Crystal record: EuSrAl2O5 (P4/mmm)

The starting structure is that of BaDyFe2O5 (Pmma), with Dy replaced by Eu, Fe replaced by Al, and Ba replaced by Sr.

Method
VASP relaxed the atoms and the lattice in PBE+U, with PBE PAW potentials (O, Al, Sr_sv, Eu), a 520 eV cutoff, Gaussian smearing of 0.05 eV, U = 6 eV on Eu f and 3×6×3 k-points along the computed cell's own vectors. The spins are collinear and spin–orbit coupling is left out, so no moment has an orbital part. An atom's moment is the part within a sphere round it, so the atoms' moments needn't add up to the cell's. In a test, a search of spin orders like the one below ended with antiparallel spins for three in four known antiferromagnets, and with parallel ones for seven in eight ferromagnets.

Computing times, on virtual CPUs of a shared server
Method | k-points | Work | Runs | Total CPU time
PBE+U (VASP) | 3×6×3 | 1 cell of 18 atoms, relaxed | 4 | 1.8 h
A total includes any relaxation, mostly from another method's geometry, and further runs for band edges, spin states, other properties or references, whose cells and meshes can differ.

The PBE+U formation energy is against the pure elements, each relaxed by the same method. It includes the fitted corrections of Wang et al. (2021) that the Materials Project uses: −0.687 eV for each O. In a test on known compounds, such values lay typically 0.05 eV per atom from measured enthalpies, and over 0.18 in one case of ten. It doesn't show whether the crystal is stable against other compounds.

Structure
The crystal is tetragonal, P4/mmm (No. 123), with a = 3.781 Å, c = 7.708 Å. These and the sites are of the conventional cell, and the computed one has 18 atoms.

Element | Site | Position | Spin moment in PBE+U (μB)
O | 4i | 0, 1/2, 0.2748 | −0.01
O | 1c | 1/2, 1/2, 0 | 0.00
Al | 2h | 1/2, 1/2, 0.2339 | 0.00
Sr | 1a | 0, 0, 0 | 0.00
Eu | 1b | 0, 0, 1/2 | 6.66

Results
Property | Method and value
Net spin moment of the 18-atom cell | PBE+U gives 14.00 μB
Formation energy | PBE+U gives −3.261 eV/atom
Volume | PBE+U gives 12.24 Å³ per atom

In PBE+U the state given has parallel spins, and no gap or one of under 0.1 eV. Its spins started with sizes of 7 μB on Eu. The crystal was first relaxed from a start with parallel spins, and one other pattern of signs was then tried at that geometry. The first state is the one given. The other had antiparallel spins that cancel, and lay 10 meV per atom of Eu above it. So small a difference leaves the true order open. The relaxation kept the symmetry of the atoms and their starting spins. Any distortions of under 0.02 Å were then averaged out. The crystal started in the space group Pmma and ended in P4/mmm.